Relaxed structures: MgZn5S3Te3

A uniaxial stress strained MgZn5S3Te3 along [11-20]. Positive strain is tensile. Indices refer to the conventional cell of the ordered crystal (P3m1). The atoms and the rest of the lattice relaxed, so that the only stress is the imposed one.

MgZn5S3Te3 (P3m1), -0.75% uniaxial strain along [11-20], relaxed in PBEsol (VASP):
{"group": "Cm", "cell": {"a": 7.099, "b": 4.056, "c": 19.972, "beta": 90.02}, "sites": [["Mg", "2a", 0.1652, 0.5, 0.8261], ["S", "2a", 0.1656, 0.5, 0.7033], ["S", "2a", 0.3341, 0, 0.5548], ["S", "2a", 0.4971, 0.5, 0.8619], ["Te", "2a", 0.0034, 0, 0.3914], ["Te", "2a", 0.1663, 0.5, 0.0294], ["Te", "2a", 0.3347, 0, 0.2104], ["Zn", "2a", 0.0014, 0, 0.5233], ["Zn", "2a", 0.1663, 0.5, 0.1597], ["Zn", "2a", 0.3328, 0, 0.6714], ["Zn", "2a", 0.3351, 0, 0.3407], ["Zn", "2a", 0.498, 0.5, 0.9776]]}

MgZn5S3Te3 (P3m1), +0.75% uniaxial strain along [11-20], relaxed in PBEsol (VASP):
{"group": "Cm", "cell": {"a": 7.057, "b": 4.117, "c": 19.91, "beta": 90.02}, "sites": [["Mg", "2a", 0.3318, 0, 0.8264], ["S", "2a", 0.1675, 0.5, 0.5547], ["S", "2a", 0.3323, 0, 0.7032], ["S", "2a", 0.497, 0.5, 0.8617], ["Te", "2a", 0.0035, 0, 0.3911], ["Te", "2a", 0.168, 0.5, 0.2101], ["Te", "2a", 0.333, 0, 0.0291], ["Zn", "2a", 0.0014, 0, 0.5235], ["Zn", "2a", 0.1661, 0.5, 0.6716], ["Zn", "2a", 0.1685, 0.5, 0.3409], ["Zn", "2a", 0.333, 0, 0.16], ["Zn", "2a", 0.498, 0.5, 0.9778]]}

MgZn5S3Te3 (P3m1), +1.5% uniaxial strain along [11-20], relaxed in PBEsol (VASP):
{"group": "Cm", "cell": {"a": 7.036, "b": 4.148, "c": 19.879, "beta": 90.05}, "sites": [["Mg", "2a", 0.3304, 0, 0.8265], ["S", "2a", 0.1681, 0.5, 0.5546], ["S", "2a", 0.3313, 0, 0.7032], ["S", "2a", 0.4942, 0.5, 0.8615], ["Te", "2a", 0.0068, 0, 0.391], ["Te", "2a", 0.1692, 0.5, 0.21], ["Te", "2a", 0.3328, 0, 0.029], ["Zn", "2a", 0.0025, 0, 0.5236], ["Zn", "2a", 0.1655, 0.5, 0.6716], ["Zn", "2a", 0.1702, 0.5, 0.3411], ["Zn", "2a", 0.3326, 0, 0.1601], ["Zn", "2a", 0.4963, 0.5, 0.9778]]}

MgZn5S3Te3 (P3m1), +1.5% uniaxial strain along [11-20], other dimensions held, relaxed in PBEsol (VASP):
{"group": "Cm", "cell": {"a": 7.078, "b": 4.148, "c": 19.941, "beta": 90.0}, "sites": [["Mg", "2a", 0.3312, 0, 0.1734], ["S", "2a", 0.1678, 0.5, 0.4454], ["S", "2a", 0.3318, 0, 0.2967], ["S", "2a", 0.4958, 0.5, 0.1383], ["Te", "2a", 0.0051, 0, 0.6092], ["Te", "2a", 0.1684, 0.5, 0.7901], ["Te", "2a", 0.3328, 0, 0.971], ["Zn", "2a", 0.0018, 0, 0.4766], ["Zn", "2a", 0.1657, 0.5, 0.3285], ["Zn", "2a", 0.1696, 0.5, 0.6589], ["Zn", "2a", 0.3328, 0, 0.8398], ["Zn", "2a", 0.4972, 0.5, 0.022]]}
